Computed properties of ZrAu2Al2 (P4/nmm)

The starting structure is a calculated one from the Alexandria database (agm002328250).

Structure relaxed by r2SCAN in our DFT code. Also run on that structure: the hybrid HISS (our DFT code). Relaxed separately: PBEsol (our DFT code) and the machine-learned potential PET-OMat-S.

Computing times, on virtual CPUs of a shared Intel Xeon server
Method | k-points | One run
r2SCAN (our DFT code) | 7×7×3 | 65 s on 1 CPU
r2SCAN (VASP) | 7×7×3 | not given
PBEsol (our DFT code) | 7×7×3 | 26 s on 1 CPU
v2-sregTM (VASP) | 7×7×3 | not given
r2SCAN+SOC (our DFT code) | 7×7×3 | 66 s on 2 CPUs
HSE06 (our DFT code) | 7×7×3 | 94 s on 4 CPUs
HISS (our DFT code) | 7×7×3 | 1.6 min on 4 CPUs
PET-OMat-S | n/a | under 1 s on 1 CPU
One run is the wall time to compute the 10-atom cell from scratch, at fixed geometry with those k-points, plus any analysis of its bands, orbitals and charges, which differs between methods.

HISS tends to make a metal's bands too wide and its moments too large, so a GGA is often nearer to measurement. HISS is a doubly range-separated hybrid on PBE, with exact exchange only at middle range. The density of states is a broadened average over interpolated bands, and can be 20% or more from the value at the Fermi level itself.

Property | r2SCAN | PBEsol | PET-OMat-S | HISS
Formation energy (eV/atom) | −0.550 | −0.526 | −0.508 | n/a
Volume per atom (Å³) | 18.13 | 17.88 | 18.50 | n/a
Bulk modulus (GPa) | n/a | 137 | 120 | n/a
Density of states at E_F (states/eV per atom) | 0.39 | 0.45 | n/a | 0.30
Shear modulus (GPa) | n/a | 38 | 27 | n/a
Debye temperature from elasticity (K) | n/a | 250 | 214 | n/a
Highest phonon at Γ (cm⁻¹) | n/a | 421 | 393 | n/a

It has no band gap in r2SCAN. It has none in HSE06 or HISS either. The force field EAM has no result, as it relaxes the parent to another structure.

At 0 K, PBEsol finds no imaginary vibration at the zone centre.

The crystal is tetragonal (P4/nmm). Its primitive cell in POSCAR format:
ZrAu2Al2
1.0
4.0938 0 0
0 4.0938 0
0 0 10.8202
Al Zr Au
4 2 4
Direct
0 0 0.5
0.5 0.5 0.5
0.5 0 0.8607
0 0.5 0.1393
0.5 0 0.2455
0 0.5 0.7545
0 0 0
0.5 0.5 0
0.5 0 0.6396
0 0.5 0.3604